Trigonal TaNbPt2Se6Te2 from first principles

This crystal was modelled from TaPtSe3Te (P3m1; itself made from PtSe2 by substitution) by making a 1 + 1 superlattice of Ta and Nb (0001) planes (on the ordered crystal's own axes).

Structure relaxed by r2SCAN+D3(BJ) in our DFT code. Also run on that structure: the hybrid HSE06+D3(BJ) (our DFT code) and the hybrid HISS (our DFT code). Relaxed separately: rVV10 (our DFT code).

Computing times, on virtual CPUs of a shared AMD EPYC server
Method | k-points | One run
r2SCAN+D3(BJ) (our DFT code) | 10×10×2 | 2.4 min on 1 CPU
r2SCAN+D3(BJ) (VASP) | 10×10×2 | not given
rVV10 (our DFT code) | 10×10×2 | 1.7 min on 1 CPU
M11-L (VASP) | 10×10×2 | not given
LAK (VASP) | 10×10×2 | not given
HISS (our DFT code) | 10×10×2 | 2.5 min on 12 CPUs
HSE06+D3(BJ) (our DFT code) | 10×10×2 | 2.6 min on 12 CPUs
One run is the wall time to compute the 12-atom cell from scratch, at fixed geometry with those k-points, plus any analysis of its bands, orbitals and charges, which differs between methods.

HSE06+D3(BJ) tends to make a metal's bands too wide and its moments too large, so a GGA is often nearer to measurement. HISS tends to make a metal's bands too wide and its moments too large, so a GGA is often nearer to measurement. HISS is a doubly range-separated hybrid on PBE, with exact exchange only at middle range. The density of states is a broadened average over interpolated bands, and can be 20% or more from the value at the Fermi level itself. The k-mesh alone can make changes of about 3% in the density of states, so its trend here is hardly resolved.

Property | r2SCAN+D3(BJ) | HSE06+D3(BJ) | rVV10 | HISS
Formation energy (eV/atom) | −0.550 | n/a | −0.416 | n/a
Volume per atom (Å³) | 23.33 | n/a | 24.19 | n/a
Density of states within 0.4 eV of E_F (states/eV per atom) | 0.34 | 0.28 | 0.40 | 0.27

It has no band gap in r2SCAN+D3(BJ), and the states at the Fermi level are mainly Nb d and Ta d. It has none in HISS or HSE06+D3(BJ) either.

The crystal is trigonal (P3m1). Its primitive cell in fractional coordinates:
a, b, c = 3.652, 3.652, 24.235 Å; α, β, γ = 90°, 90°, 120°
Se 0.6667 0.3333 0.1997
Se 0.6667 0.3333 0.6982
Se 0.6667 0.3333 0.4274
Se 0.6667 0.3333 0.9288
Se 0.3333 0.6667 0.3101
Se 0.3333 0.6667 0.8086
Te 0.3333 0.6667 0.068
Te 0.3333 0.6667 0.5677
Nb 0 0 0.491
Ta 0 0 0.992
Pt 0 0 0.255
Pt 0 0 0.7534